Relaxed structures: GdZnAsO

One point defect at a time was put into GdZnAsO: Zn vacancy; Zn-on-As antisite; As-on-Gd antisite. The perfect cell has 32 atoms. Its lattice was held, and the atoms relaxed.

A neutral Zn vacancy in GdZnAsO (P4/nmm), 32-atom cell, spin-polarized, relaxed in PBEsol (doubtful: the result may have an error that comes from the set-up or the analysis):
{"group": "I-4m2", "cell": {"a": 7.869, "c": 17.563}, "sites": [["As", "8i", 0, 0.2415, 0.5916], ["As", "8i", 0, 0.2544, 0.087], ["Gd", "8i", 0, 0.2478, 0.3125], ["Gd", "8i", 0, 0.2537, 0.8146], ["O", "2c", 0, 0.5, 0.25], ["O", "2d", 0, 0.5, 0.75], ["O", "4e", 0, 0, 0.247], ["O", "8h", 0.2493, 0.2507, 0.75], ["Zn", "2a", 0, 0, 0], ["Zn", "4f", 0, 0.5, 0.5068], ["Zn", "8g", 0.2352, 0.2352, 0.5]]}

A neutral Zn vacancy in GdZnAsO (P4/nmm), 32-atom cell, spin-polarized, relaxed in r2SCAN (doubtful: the result may have an error that comes from the set-up or the analysis):
{"group": "I-4m2", "cell": {"a": 7.934, "c": 17.837}, "sites": [["As", "8i", 0, 0.2439, 0.0902], ["As", "8i", 0, 0.2538, 0.5852], ["Gd", "8i", 0, 0.248, 0.8119], ["Gd", "8i", 0, 0.2534, 0.3136], ["O", "2c", 0, 0.5, 0.25], ["O", "2d", 0, 0.5, 0.75], ["O", "4e", 0, 0, 0.2526], ["O", "8h", 0.2495, 0.2505, 0.25], ["Zn", "2b", 0, 0, 0.5], ["Zn", "4f", 0, 0.5, 0.0059], ["Zn", "8g", 0.2342, 0.2342, 0]]}

A neutral Zn-on-As antisite in GdZnAsO (P4/nmm), 32-atom cell, spin-polarized, relaxed in PBEsol:
{"group": "I4mm", "cell": {"a": 7.869, "c": 17.563}, "sites": [["As", "2a", 0, 0, 0.9099], ["As", "4b", 0, 0.5, 0.4091], ["As", "8c", 0.249, 0.249, 0.59], ["Gd", "2a", 0, 0, 0.1908], ["Gd", "2a", 0, 0, 0.6839], ["Gd", "4b", 0, 0.5, 0.1869], ["Gd", "8c", 0.2467, 0.2467, 0.8151], ["O", "8d", 0, 0.249, 0.7492], ["O", "8d", 0, 0.2503, 0.2532], ["Zn", "2a", 0, 0, 0.4089], ["Zn", "8d", 0, 0.2474, 0.495], ["Zn", "8d", 0, 0.2511, 0.0012]]}

A neutral Zn-on-As antisite in GdZnAsO (P4/nmm), 32-atom cell, spin-polarized, relaxed in r2SCAN:
{"group": "I4mm", "cell": {"a": 7.934, "c": 17.837}, "sites": [["As", "2a", 0, 0, 0.9118], ["As", "4b", 0, 0.5, 0.4108], ["As", "8c", 0.2491, 0.2491, 0.5881], ["Gd", "2a", 0, 0, 0.1909], ["Gd", "2a", 0, 0, 0.6847], ["Gd", "4b", 0, 0.5, 0.1877], ["Gd", "8c", 0.2467, 0.2467, 0.8144], ["O", "8d", 0, 0.2491, 0.7493], ["O", "8d", 0, 0.25, 0.2531], ["Zn", "2a", 0, 0, 0.4122], ["Zn", "8d", 0, 0.2479, 0.4947], ["Zn", "8d", 0, 0.2511, 0.0013]]}

A neutral As-on-Gd antisite in GdZnAsO (P4/nmm), 32-atom cell, spin-polarized, relaxed in PBEsol:
{"group": "I4mm", "cell": {"a": 7.869, "c": 17.563}, "sites": [["As", "2a", 0, 0, 0.2039], ["As", "2a", 0, 0, 0.4037], ["As", "2a", 0, 0, 0.9097], ["As", "4b", 0, 0.5, 0.4083], ["As", "8c", 0.2474, 0.2474, 0.5899], ["Gd", "2a", 0, 0, 0.6852], ["Gd", "4b", 0, 0.5, 0.1833], ["Gd", "8c", 0.2493, 0.2493, 0.8153], ["O", "8d", 0, 0.2347, 0.2481], ["O", "8d", 0, 0.2543, 0.75], ["Zn", "8d", 0, 0.2447, 0.4984], ["Zn", "8d", 0, 0.2503, 0.002]]}

A neutral As-on-Gd antisite in GdZnAsO (P4/nmm), 32-atom cell, spin-polarized, relaxed in r2SCAN:
{"group": "I4mm", "cell": {"a": 7.934, "c": 17.837}, "sites": [["As", "2a", 0, 0, 0.206], ["As", "2a", 0, 0, 0.4051], ["As", "2a", 0, 0, 0.9118], ["As", "4b", 0, 0.5, 0.4101], ["As", "8c", 0.2462, 0.2462, 0.5876], ["Gd", "2a", 0, 0, 0.6857], ["Gd", "4b", 0, 0.5, 0.1837], ["Gd", "8c", 0.2493, 0.2493, 0.8147], ["O", "8d", 0, 0.2329, 0.2485], ["O", "8d", 0, 0.2548, 0.7498], ["Zn", "8d", 0, 0.2442, 0.4979], ["Zn", "8d", 0, 0.25, 0.0025]]}
